Trigonal Zr2GaP from first principles

The starting structure is a calculated one from the Alexandria database (agm001952879).

Structure relaxed by r2SCAN in our DFT code. Relaxed separately: PBEsol (our DFT code).

Computing times, on virtual CPUs of a shared AMD EPYC server
Method | k-points | One run
r2SCAN (our DFT code) | 12×12×12 | 46 s on 1 CPU
PBEsol (our DFT code) | 12×12×12 | 38 s on 1 CPU
r2SCAN+SOC (our DFT code) | 12×12×12 | 72 s on 1 CPU
OFR2 (VASP) | 12×12×12 | not given
HSE12 (our DFT code) | 10×10×10 | 31 s on 6 CPUs
HSE06 (our DFT code) | 10×10×10 | 32 s on 6 CPUs
One run is the wall time to compute the 4-atom cell from scratch, at fixed geometry with those k-points, plus any analysis of its bands, orbitals and charges, which differs between methods.

The formation energy's elemental references include orthorhombic P. The plasma energy is the unscreened one, from the bands' slopes on the Fermi surface, which was sampled on a fine grid of its own, and not on the k-mesh. It is not the plasmon's energy, which is shifted by transitions between bands. Among metals that have been measured, Drude fits to optical data mostly come within 10% of such values for simple and noble metals. They are up to about 40% lower for transition metals and their compounds, and lower still for strongly correlated ones. The mean over directions is a root mean square. The product ρλ of resistivity and mean free path follows from the Fermi surface alone, which was sampled on a fine grid of its own, and not on the k-mesh. It assumes one mean free path λ for all electrons, and gives neither ρ nor λ by itself. The smaller it is, the less resistivity a thin film's or wire's surfaces add. As a guide to real films it is rough: among metals that have been measured, fits to resistivity against thickness match it for some, and are larger for most, at times tenfold. The mean over directions is a harmonic one.

The crystal is trigonal (R-3m). Its primitive cell in fractional coordinates:
a, b, c = 3.734, 3.734, 6.775 Å; α, β, γ = 106°, 106°, 60°
P 0.5 0.5 0.5
Ga 0 0 0
Zr 0.245 0.245 0.7351
Zr 0.755 0.755 0.2649

At 0 K, r2SCAN finds no imaginary vibration in a supercell of 256 atoms, though the machine-learned potential PET-MAD-S 1.6 finds it unstable, with imaginary vibration in a supercell of 32 atoms (down to 44i cm⁻¹).

Property | Method and value
Formation energy (eV/atom) | r2SCAN gives −1.059, PBEsol gives −0.997
Volume per atom (Å³) | r2SCAN gives 19.39, PBEsol gives 18.80
Drude plasma energy (mean over directions), in eV | r2SCAN gives 1.90, PBEsol gives 1.93
Resistivity times mean free path, ρλ (mean over directions), in 10⁻¹⁶ Ω m² | r2SCAN gives 60.1, PBEsol gives 44.0

It has no band gap in r2SCAN, and the states at the Fermi level are mainly Zr d. It has none in HSE12 or HSE06 either.